Relaxed structures: LiGaSi

Films of LiGaSi with (110) faces were cut to different thicknesses. Each has the bulk's composition, and bare surfaces. The in-plane lattice was held at the bulk's, and all atoms relaxed.

LiGaSi (F-43m), relaxed in r2SCAN (our DFT code):
{"group": "F-43m", "cell": {"a": 5.83}, "sites": [["Ga", "4c", 0.25, 0.25, 0.25], ["Li", "4a", 0, 0, 0], ["Si", "4b", 0, 0, 0.5]]}

LiGaSi (F-43m), relaxed in PBEsol (GPAW):
{"group": "F-43m", "cell": {"a": 5.861}, "sites": [["Ga", "4c", 0.25, 0.25, 0.25], ["Li", "4a", 0, 0, 0], ["Si", "4b", 0, 0, 0.5]]}

LiGaSi (F-43m), relaxed in LDA (our DFT code):
{"group": "F-43m", "cell": {"a": 5.746}, "sites": [["Ga", "4c", 0.25, 0.25, 0.25], ["Li", "4a", 0, 0, 0], ["Si", "4b", 0, 0, 0.5]]}

The (110) surface of LiGaSi (F-43m), 4.1 Å film, relaxed in r2SCAN (our DFT code):
6
Lattice="5.8297 0 0 0 4.1222 0 0 0 15.0548" pbc="T T F"
Li 2.8 2.061 6.006
Si 5.769 2.061 6.591
Ga 4.548 0 6.755
Ga 1.633 2.061 8.3
Si 2.854 0 8.464
Li 5.715 0 9.049

The (110) surface of LiGaSi (F-43m), 4.1 Å film, relaxed in PBEsol (GPAW):
6
Lattice="5.8617 0 0 0 4.1448 0 0 0 15.0548" pbc="T T F"
Li 2.803 2.072 6.041
Si 5.829 2.072 6.594
Ga 4.556 0 6.689
Ga 1.625 2.072 8.366
Si 2.898 0 8.461
Li 5.734 0 9.014

The (110) surface of LiGaSi (F-43m), 4.1 Å film, relaxed in LDA (our DFT code):
6
Lattice="5.7461 0 0 0 4.0631 0 0 0 15.0548" pbc="T T F"
Li 2.755 2.032 6.084
Si 5.708 2.032 6.647
Ga 4.466 0 6.676
Si 2.835 0 8.408
Ga 1.593 2.032 8.379
Li 5.628 0 8.97

The (110) surface of LiGaSi (F-43m), 10.3 Å film, relaxed in r2SCAN (our DFT code):
15
Lattice="5.8297 0 0 0 4.1222 0 0 0 21.2191" pbc="T T F"
Li 2.823 2.061 6.172
Si 0.043 2.061 6.278
Ga 4.691 0 6.758
Si 2.837 0 8.443
Ga 1.369 2.061 8.409
Li 0.164 0 8.952
Ga 4.184 0 10.61
Li 2.669 2.061 10.61
Si 5.729 2.061 10.61
Li 0.164 0 12.267
Si 2.837 0 12.776
Ga 1.369 2.061 12.81
Ga 4.691 0 14.461
Si 0.043 2.061 14.941
Li 2.823 2.061 15.047

The (110) surface of LiGaSi (F-43m), 10.3 Å film, relaxed in PBEsol (GPAW):
15
Lattice="5.8617 0 0 0 4.1448 0 0 0 21.2191" pbc="T T F"
Si 0.061 2.072 6.217
Li 2.89 2.072 6.196
Ga 4.739 0 6.776
Si 2.843 0 8.427
Ga 1.335 2.072 8.373
Li 0.188 0 9.018
Ga 4.161 0 10.61
Li 2.629 2.072 10.61
Si 5.732 2.072 10.61
Li 0.188 0 12.201
Si 2.843 0 12.792
Ga 1.335 2.072 12.846
Ga 4.739 0 14.443
Si 0.061 2.072 15.002
Li 2.89 2.072 15.023

The (110) surface of LiGaSi (F-43m), 10.3 Å film, relaxed in LDA (our DFT code):
15
Lattice="5.7461 0 0 0 4.0631 0 0 0 21.2191" pbc="T T F"
Si 0.06 2.032 6.335
Li 2.814 2.032 6.274
Ga 4.607 0 6.801
Si 2.798 0 8.474
Ga 1.336 2.032 8.452
Li 0.139 0 8.955
Ga 4.12 0 10.61
Li 2.64 2.032 10.61
Si 5.645 2.032 10.61
Li 0.139 0 12.264
Si 2.798 0 12.745
Ga 1.336 2.032 12.767
Ga 4.607 0 14.418
Si 0.06 2.032 14.884
Li 2.814 2.032 14.945

The (110) surface of LiGaSi (F-43m), 16.4 Å film, relaxed in r2SCAN (our DFT code):
24
Lattice="5.8297 0 0 0 4.1222 0 0 0 27.3834" pbc="T T F"
Si 0.024 2.061 6.282
Li 2.867 2.061 6.374
Ga 4.807 0 7.03
Si 2.746 0 8.409
Ga 1.15 2.061 8.444
Li 1.199 0 10.37
Ga 4.228 0 10.421
Li 2.843 2.061 10.415
Si 5.607 2.061 10.584
Si 2.743 0 12.625
Ga 1.257 2.061 12.6
Li 5.51 0 12.701
Li 2.595 2.061 14.682
Ga 4.172 0 14.783
Si 5.658 2.061 14.759
Si 2.692 0 16.799
Li 5.757 0 16.969
Ga 1.313 2.061 16.962
Li 4.114 2.061 17.013
Ga 4.065 0 18.939
Si 5.661 2.061 18.974
Ga 1.892 2.061 20.353
Li 5.781 0 21.009
Si 2.938 0 21.102

The (110) surface of LiGaSi (F-43m), 16.4 Å film, relaxed in PBEsol (GPAW):
24
Lattice="5.8617 0 0 0 4.1448 0 0 0 27.3834" pbc="T T F"
Si 0.026 2.072 6.239
Li 2.921 2.072 6.414
Ga 4.86 0 7.061
Si 2.733 0 8.376
Ga 1.122 2.072 8.432
Li 1.208 0 10.375
Ga 4.244 0 10.384
Li 2.851 2.072 10.402
Si 5.629 2.072 10.583
Si 2.768 0 12.61
Ga 1.271 2.072 12.6
Li 5.539 0 12.683
Li 2.608 2.072 14.7
Ga 4.201 0 14.783
Si 5.699 2.072 14.773
Si 2.698 0 16.8
Li 5.782 0 16.982
Ga 1.313 2.072 17
Li 4.139 2.072 17.008
Ga 4.052 0 18.951
Si 5.664 2.072 19.008
Ga 1.929 2.072 20.322
Li 5.852 0 20.969
Si 2.957 0 21.144

The (110) surface of LiGaSi (F-43m), 16.4 Å film, relaxed in LDA (our DFT code):
24
Lattice="5.7461 0 0 0 4.0631 0 0 0 27.3834" pbc="T T F"
Si 0.035 2.032 6.381
Li 2.861 2.032 6.54
Ga 4.749 0 7.157
Si 2.691 0 8.481
Ga 1.118 2.032 8.538
Li 1.177 0 10.431
Ga 4.154 0 10.467
Li 2.791 2.032 10.473
Si 5.515 2.032 10.637
Si 2.709 0 12.639
Ga 1.24 2.032 12.62
Li 5.436 0 12.707
Li 2.563 2.032 14.676
Si 5.582 2.032 14.745
Ga 4.114 0 14.763
Si 2.642 0 16.746
Li 5.664 0 16.911
Ga 1.281 2.032 16.916
Li 4.05 2.032 16.953
Ga 3.991 0 18.846
Si 5.564 2.032 18.903
Ga 1.876 2.032 20.227
Li 5.734 0 20.843
Si 2.908 0 21.002

The (110) surface of LiGaSi (F-43m), 22.6 Å film, relaxed in r2SCAN (our DFT code):
33
Lattice="5.8297 0 0 0 4.1222 0 0 0 33.5477" pbc="T T F"
Si 0.082 2.061 6.287
Li 2.925 2.061 6.376
Ga 4.866 0 6.999
Si 2.8 0 8.405
Ga 1.235 2.061 8.445
Li 1.257 0 10.355
Ga 4.29 0 10.424
Li 2.9 2.061 10.42
Si 5.673 2.061 10.579
Si 2.796 0 12.612
Ga 1.314 2.061 12.612
Li 5.594 0 12.675
Ga 4.208 0 14.727
Li 2.731 2.061 14.693
Si 5.673 2.061 14.705
Si 2.738 0 16.774
Li 5.678 0 16.774
Ga 1.287 2.061 16.774
Ga 4.208 0 18.82
Si 5.673 2.061 18.843
Li 2.731 2.061 18.854
Si 2.796 0 20.935
Li 5.594 0 20.873
Ga 1.314 2.061 20.936
Si 5.673 2.061 22.969
Ga 4.29 0 23.124
Li 2.9 2.061 23.127
Li 1.257 0 23.192
Si 2.8 0 25.142
Ga 1.235 2.061 25.103
Ga 4.866 0 26.549
Li 2.925 2.061 27.172
Si 0.082 2.061 27.261

The (110) surface of LiGaSi (F-43m), 22.6 Å film, relaxed in PBEsol (GPAW):
33
Lattice="5.8617 0 0 0 4.1448 0 0 0 33.5477" pbc="T T F"
Si 0.097 2.072 6.205
Li 2.99 2.072 6.388
Ga 4.933 0 7.032
Si 2.801 0 8.351
Ga 1.184 2.072 8.404
Li 1.269 0 10.343
Ga 4.309 0 10.36
Li 2.908 2.072 10.39
Si 5.698 2.072 10.554
Si 2.818 0 12.581
Li 5.611 0 12.647
Ga 1.323 2.072 12.592
Ga 4.228 0 14.72
Li 2.745 2.072 14.684
Si 5.701 2.072 14.692
Si 2.748 0 16.774
Li 5.71 0 16.774
Ga 1.289 2.072 16.774
Ga 4.228 0 18.828
Li 2.745 2.072 18.863
Si 5.701 2.072 18.856
Li 5.611 0 20.901
Si 2.818 0 20.966
Ga 1.323 2.072 20.955
Si 5.698 2.072 22.994
Li 1.269 0 23.204
Ga 4.309 0 23.187
Li 2.908 2.072 23.157
Ga 1.184 2.072 25.144
Si 2.801 0 25.197
Ga 4.933 0 26.516
Li 2.99 2.072 27.159
Si 0.097 2.072 27.342

The (110) surface of LiGaSi (F-43m), 22.6 Å film, relaxed in LDA (our DFT code):
33
Lattice="5.7461 0 0 0 4.0631 0 0 0 33.5477" pbc="T T F"
Si 0.106 2.032 6.413
Li 2.926 2.032 6.575
Ga 4.82 0 7.189
Si 2.758 0 8.516
Ga 1.186 2.032 8.574
Li 1.236 0 10.458
Ga 4.22 0 10.504
Li 2.848 2.032 10.537
Si 5.582 2.032 10.671
Si 2.756 0 12.671
Li 5.509 0 12.731
Ga 1.291 2.032 12.675
Li 2.688 2.032 14.726
Si 5.587 2.032 14.734
Ga 4.144 0 14.759
Si 2.694 0 16.774
Li 5.595 0 16.774
Ga 1.263 2.032 16.774
Ga 4.144 0 18.789
Li 2.688 2.032 18.822
Si 5.587 2.032 18.814
Li 5.509 0 20.817
Si 2.756 0 20.876
Ga 1.291 2.032 20.873
Si 5.582 2.032 22.877
Ga 4.22 0 23.044
Li 2.848 2.032 23.01
Li 1.236 0 23.09
Si 2.758 0 25.031
Ga 1.186 2.032 24.974
Ga 4.82 0 26.359
Li 2.926 2.032 26.972
Si 0.106 2.032 27.135
